Relaxed structures: Ba2ZrTiO6

The amount of N in Ba2ZrTiO6 was varied, by putting it in place of one O atom (next to 1 Ti and 1 Zr) in cells of 20 and 10 atoms. In each cell the atoms and the lattice relaxed.

Ba2ZrTiO6 (P4mm), relaxed in PBE (VASP):
{"group": "P4mm", "cell": {"a": 5.81, "c": 4.249}, "sites": [["Ba", "2c", 0, 0.5, 0.0072], ["O", "1a", 0, 0, 0.9909], ["O", "1b", 0.5, 0.5, 0.9613], ["O", "4d", 0.2577, 0.2577, 0.4854], ["Ti", "1b", 0.5, 0.5, 0.5367], ["Zr", "1a", 0, 0, 0.4971]]}

N substituting for O (next to 1 Ti and 1 Zr) in Ba2ZrTiO6 (P4mm), 8.33% N, spin-polarized, relaxed in PBE (VASP):
20
Lattice="-4.2974 -0.0353 5.8117 4.2745 -0.0362 5.83 -4.2865 5.8212 -0.0449" pbc="T T T"
O -2.066 1.4 1.456
O 0.233 0.006 2.854
Ti 2.025 0.013 2.851
Ba -0.052 2.883 2.867
N -6.387 4.408 4.223
O -2.111 1.336 4.297
O -2.082 4.367 4.273
Ba -4.312 5.779 5.709
O -4.24 2.846 5.79
O 0.017 2.84 5.804
Zr -2.148 2.863 5.776
Ba -0.058 5.777 5.761
O -6.363 4.377 7.216
O -2.087 1.368 7.273
O -2.117 4.343 7.304
O 0.085 -0.012 8.656
Ti 1.898 -0.038 8.686
Ba -0.032 2.891 8.687
O -2.083 1.379 10.084
Zr -2.157 2.818 11.607

N substituting for O (next to 1 Ti and 1 Zr) in Ba2ZrTiO6 (P4mm), 16.7% N, spin-polarized, relaxed in PBE (VASP):
10
Lattice="-4.2764 0.0006 -0.0094 0.0111 0.0514 -5.8491 0.0007 -5.8492 0.0514" pbc="T T T"
O -2.072 -1.377 -4.369
O -2.052 -4.385 -4.35
O -4.111 -5.791 -2.948
Ti -2.299 -5.815 -2.92
Ba -0.019 -2.908 -2.926
N -2.078 -1.385 -1.551
O -2.077 -4.417 -1.509
Zr -2.125 -2.953 0.017
O -4.233 -2.947 0.006
Ba -0.025 -0.007 -0.024
